Relaxed structures: Ag2HgSiSe2Te2

In Ag2HgSiSe2Te2, one Hg atom in 4 was replaced by Li or Cu. All runs used one cell of 32 atoms, in which the atoms and the lattice relaxed.

Ag2HgSiSe2Te2 (C2), relaxed in r2SCAN (our DFT code):
{"group": "C2", "cell": {"a": 13.555, "b": 6.107, "c": 6.072, "beta": 115.27}, "sites": [["Ag", "4c", 0.2481, 0.9862, 0.2885], ["Hg", "2a", 0, 0.5601, 0], ["Se", "4c", 0.1081, 0.2454, 0.367], ["Si", "2b", 0, 0.0509, 0.5], ["Te", "4c", 0.1311, 0.8007, 0.8331]]}

Ag2HgSiSe2Te2 (C2), relaxed in PBEsol (our DFT code):
{"group": "C2", "cell": {"a": 13.322, "b": 6.068, "c": 6.047, "beta": 115.68}, "sites": [["Ag", "4c", 0.2488, 0.991, 0.2845], ["Hg", "2a", 0, 0.5492, 0], ["Se", "4c", 0.112, 0.2477, 0.3703], ["Si", "2b", 0, 0.0507, 0.5], ["Te", "4c", 0.132, 0.7992, 0.8383]]}

Ag2HgSiSe2Te2 (C2), relaxed in r2SCAN+D3(BJ)-ATM (our DFT code):
{"group": "C2", "cell": {"a": 13.435, "b": 6.073, "c": 6.037, "beta": 115.23}, "sites": [["Ag", "4c", 0.2469, 0.9781, 0.2909], ["Hg", "2a", 0, 0.5712, 0], ["Se", "4c", 0.1069, 0.2467, 0.3601], ["Si", "2b", 0, 0.0536, 0.5], ["Te", "4c", 0.1331, 0.8007, 0.8295]]}

Ag2HgSiSe2Te2 (C2), relaxed in HSE06 (VASP):
{"group": "C2", "cell": {"a": 13.724, "b": 6.085, "c": 6.056, "beta": 115.0}, "sites": [["Ag", "4c", 0.2499, 0.0026, 0.2832], ["Hg", "2a", 0, 0.5362, 0], ["Se", "4c", 0.1096, 0.2444, 0.3785], ["Si", "2b", 0, 0.0446, 0.5], ["Te", "4c", 0.1263, 0.8004, 0.8396]]}

Li substituting for Hg in Ag2HgSiSe2Te2 (C2), 1 in 4, relaxed in r2SCAN (our DFT code):
32
Lattice="2.638 6.0756 -5.4633 -2.638 6.0756 5.4633 13.5528 0 0.0494" pbc="T T T"
Ag 5.332 6.173 -3.903
Se 9.872 4.556 -3.413
Se 3.131 7.577 -3.423
Si 8.131 3.311 -2.667
Si 14.87 6.367 -2.682
Se 6.281 4.548 -2.056
Se 13.042 7.559 -1.993
Ag 4.217 9.119 -1.597
Ag 4.214 2.981 -1.534
Ag 10.9 6.034 -1.534
Te 2.213 4.848 -0.89
Te 2.2 10.943 -0.862
Te 8.789 1.764 -0.813
Te 8.955 7.916 -0.84
Li 6.776 0 0.025
Hg 0 3.376 0
Hg 6.776 6.345 0.025
Hg 0 9.424 0
Te 4.764 1.764 0.863
Te 11.339 4.848 0.939
Te 4.598 7.916 0.889
Te 11.353 10.943 0.911
Ag 9.339 2.981 1.583
Ag 2.653 6.034 1.583
Ag 9.335 9.119 1.646
Se 0.51 7.559 2.043
Se 7.272 4.548 2.105
Si 5.422 3.311 2.716
Si -1.317 6.367 2.732
Se 3.681 4.556 3.463
Se 10.421 7.577 3.472
Ag 8.221 6.173 3.952

Li substituting for Hg in Ag2HgSiSe2Te2 (C2), 1 in 4, relaxed in PBEsol (our DFT code):
32
Lattice="2.6239 6.0324 -5.4344 -2.6239 6.0324 5.4344 13.3272 0 -0.0249" pbc="T T T"
Ag 5.27 6.123 -3.918
Se 9.757 4.544 -3.435
Se 3.146 7.536 -3.398
Si 8.013 3.289 -2.69
Si 1.316 6.321 -2.715
Se 6.149 4.525 -2.082
Se 12.8 7.519 -2.062
Ag 10.719 6.014 -1.57
Ag 4.143 9.079 -1.586
Ag 4.134 2.978 -1.529
Te 2.188 4.804 -0.863
Te 8.815 7.853 -0.858
Te 8.65 1.738 -0.837
Te 2.17 10.853 -0.847
Li 6.664 0.001 -0.012
Hg 0 3.296 0
Hg 6.664 6.257 -0.012
Hg 0 9.308 0
Te 4.677 1.738 0.813
Te 11.14 4.804 0.839
Te 4.512 7.853 0.833
Te 11.158 10.853 0.822
Ag 9.194 2.978 1.504
Ag 2.608 6.014 1.545
Ag 9.184 9.079 1.561
Se 0.527 7.519 2.037
Se 7.178 4.525 2.057
Si 5.314 3.289 2.665
Si 12.011 6.321 2.69
Se 3.57 4.544 3.411
Se 10.181 7.536 3.374
Ag 8.057 6.123 3.893

Li substituting for Hg in Ag2HgSiSe2Te2 (C2), 1 in 4, relaxed in r2SCAN+D3(BJ)-ATM (our DFT code):
32
Lattice="2.6214 6.0408 -5.43 -2.6214 6.0408 5.43 13.4758 0 0.0531" pbc="T T T"
Ag 5.291 6.128 -3.87
Se 9.81 4.535 -3.417
Se 3.111 7.541 -3.426
Si 8.079 3.297 -2.652
Si 1.311 6.337 -2.713
Se 6.237 4.527 -2.028
Se 12.966 7.514 -1.952
Ag 4.204 9.048 -1.603
Ag 4.198 2.934 -1.54
Ag 10.843 5.976 -1.535
Te 2.226 4.818 -0.892
Te 2.206 10.88 -0.863
Te 8.745 1.75 -0.811
Te 8.922 7.869 -0.832
Li 6.738 0.029 0.027
Hg 0 3.399 0
Hg 6.738 6.33 0.027
Hg 0 9.402 0
Te 4.731 1.75 0.864
Te 11.25 4.818 0.945
Te 4.553 7.869 0.885
Te 11.27 10.88 0.916
Ag 9.277 2.934 1.593
Ag 2.633 5.976 1.588
Ag 9.272 9.048 1.656
Se 0.51 7.514 2.005
Se 7.238 4.527 2.081
Si 5.397 3.297 2.705
Si -1.311 6.337 2.713
Se 3.666 4.535 3.47
Se 10.365 7.541 3.479
Ag 8.185 6.128 3.923

Li substituting for Hg in Ag2HgSiSe2Te2 (C2), 1 in 4, relaxed in HSE06 (VASP):
32
Lattice="2.6309 6.0808 -5.4325 -2.6309 6.0808 5.4325 13.6581 0 0.1176" pbc="T T T"
Ag 5.375 6.195 -3.889
Se 3.143 7.571 -3.361
Se 9.93 4.556 -3.329
Si 1.318 6.358 -2.718
Si 8.187 3.308 -2.618
Se 6.327 4.539 -2.038
Se 13.149 7.575 -1.966
Ag 4.196 3.05 -1.456
Ag 10.969 6.103 -1.484
Ag 4.224 9.17 -1.536
Te 8.816 1.762 -0.767
Te 2.162 4.867 -0.845
Te 8.968 7.92 -0.797
Te 2.16 10.943 -0.847
Hg 0 3.269 0
Hg 0 9.347 0
Hg 6.829 6.28 0.059
Li 6.829 12.128 0.059
Te 4.842 1.762 0.885
Te 4.69 7.92 0.915
Te 11.497 4.867 0.963
Te 11.498 10.943 0.964
Ag 9.462 3.05 1.574
Ag 2.689 6.103 1.602
Ag 9.434 9.17 1.654
Se 0.509 7.575 2.084
Se 7.331 4.539 2.155
Si 5.471 3.308 2.735
Si 12.341 6.358 2.835
Se 3.728 4.556 3.446
Se 10.515 7.571 3.479
Ag 8.284 6.195 4.007

Cu substituting for Hg in Ag2HgSiSe2Te2 (C2), 1 in 4, relaxed in r2SCAN (our DFT code):
32
Lattice="2.602 6.0004 -5.3902 -2.602 6.0004 5.3902 13.6664 0 0.1916" pbc="T T T"
Ag 5.351 6.108 -3.834
Se 9.859 4.546 -3.377
Se 3.144 7.495 -3.361
Si 1.323 6.284 -2.687
Si 8.112 3.271 -2.602
Se 6.276 4.494 -1.966
Se 13.145 7.463 -1.84
Ag 4.27 9.05 -1.558
Ag 10.991 5.928 -1.483
Ag 4.21 2.91 -1.445
Te 2.225 4.79 -0.828
Te 2.191 10.804 -0.846
Te 8.762 1.682 -0.715
Te 9.046 7.798 -0.719
Hg 0 3.32 0
Hg 0 9.291 0
Cu 6.833 0.096 0.096
Hg 6.833 6.274 0.096
Te 4.904 1.682 0.906
Te 4.62 7.798 0.91
Te 11.442 4.79 1.02
Te 11.476 10.804 1.038
Ag 9.457 2.91 1.636
Ag 2.675 5.928 1.674
Ag 9.396 9.05 1.75
Se 0.521 7.463 2.031
Se 7.39 4.494 2.158
Si 5.555 3.271 2.793
Si 12.343 6.284 2.879
Se 3.808 4.546 3.569
Se 10.523 7.495 3.553
Ag 8.316 6.108 4.026

Cu substituting for Hg in Ag2HgSiSe2Te2 (C2), 1 in 4, relaxed in PBEsol (our DFT code):
32
Lattice="2.5876 5.9522 -5.3584 -2.5876 5.9522 5.3584 13.4528 0 0.1239" pbc="T T T"
Ag 5.285 6.055 -3.837
Se 9.759 4.538 -3.405
Se 3.155 7.453 -3.331
Si 1.32 6.232 -2.67
Si 8.015 3.245 -2.616
Se 6.159 4.466 -1.991
Se 12.909 7.413 -1.904
Ag 10.811 5.899 -1.508
Ag 4.198 9 -1.54
Ag 4.144 2.91 -1.442
Te 2.203 4.742 -0.804
Te 2.161 10.707 -0.825
Te 8.64 1.651 -0.728
Te 8.91 7.728 -0.736
Hg 0 3.248 0
Hg 0 9.163 0
Cu 6.726 0.088 0.062
Hg 6.726 6.179 0.062
Te 4.813 1.651 0.852
Te 11.249 4.742 0.928
Te 4.543 7.728 0.86
Te 11.292 10.707 0.949
Ag 9.309 2.91 1.566
Ag 2.642 5.899 1.632
Ag 9.255 9 1.664
Se 0.544 7.413 2.028
Se 7.294 4.466 2.115
Si 5.438 3.245 2.74
Si 12.133 6.232 2.794
Se 3.694 4.538 3.529
Se 10.298 7.453 3.455
Ag 8.168 6.055 3.961

Cu substituting for Hg in Ag2HgSiSe2Te2 (C2), 1 in 4, relaxed in r2SCAN+D3(BJ)-ATM (our DFT code):
32
Lattice="2.5833 5.9632 -5.3569 -2.5833 5.9632 5.3569 13.5989 0 0.2051" pbc="T T T"
Ag 5.31 6.06 -3.796
Se 9.807 4.52 -3.363
Se 3.121 7.456 -3.364
Si 1.313 6.252 -2.673
Si 8.066 3.256 -2.578
Se 6.238 4.473 -1.932
Se 13.074 7.418 -1.79
Ag 4.261 8.97 -1.563
Ag 4.199 2.865 -1.452
Ag 10.945 5.864 -1.469
Te 2.237 4.759 -0.834
Te 2.2 10.737 -0.845
Te 8.73 1.67 -0.703
Te 9.021 7.75 -0.709
Hg 0 3.344 0
Hg 0 9.268 0
Cu 6.799 0.113 0.103
Hg 6.799 6.265 0.103
Te 4.869 1.67 0.908
Te 4.578 7.75 0.914
Te 11.362 4.759 1.04
Te 11.398 10.737 1.05
Ag 9.4 2.865 1.657
Ag 2.653 5.864 1.674
Ag 9.338 8.97 1.769
Se 0.525 7.418 1.995
Se 7.361 4.473 2.137
Si 5.533 3.256 2.783
Si 12.286 6.252 2.878
Se 3.792 4.52 3.568
Se 10.478 7.456 3.569
Ag 8.289 6.06 4.001

Cu substituting for Hg in Ag2HgSiSe2Te2 (C2), 1 in 4, relaxed in HSE06 (VASP):
32
Lattice="2.6053 6.0249 -5.3775 -2.6053 6.0249 5.3775 13.739 0 0.2177" pbc="T T T"
Ag 5.384 6.147 -3.84
Se 9.921 4.55 -3.311
Se 3.151 7.512 -3.314
Si 1.321 6.296 -2.683
Si 8.175 3.279 -2.574
Se 6.327 4.502 -1.975
Se 13.219 7.501 -1.86
Ag 4.254 9.119 -1.504
Ag 4.203 2.999 -1.392
Ag 11.029 6.019 -1.438
Te 2.171 4.817 -0.806
Te 2.149 10.84 -0.832
Te 8.796 1.7 -0.698
Te 9.034 7.83 -0.708
Hg 0 3.231 0
Hg 0 9.239 0
Cu 6.87 0.06 0.109
Hg 6.87 6.226 0.109
Te 4.943 1.7 0.916
Te 4.705 7.83 0.926
Te 11.568 4.817 1.024
Te 11.59 10.84 1.05
Ag 9.536 2.999 1.61
Ag 2.71 6.019 1.656
Ag 9.485 9.119 1.722
Se 0.52 7.501 2.078
Se 7.412 4.502 2.192
Si 5.564 3.279 2.792
Si 12.418 6.296 2.9
Se 3.818 4.55 3.529
Se 10.588 7.512 3.531
Ag 8.355 6.147 4.057
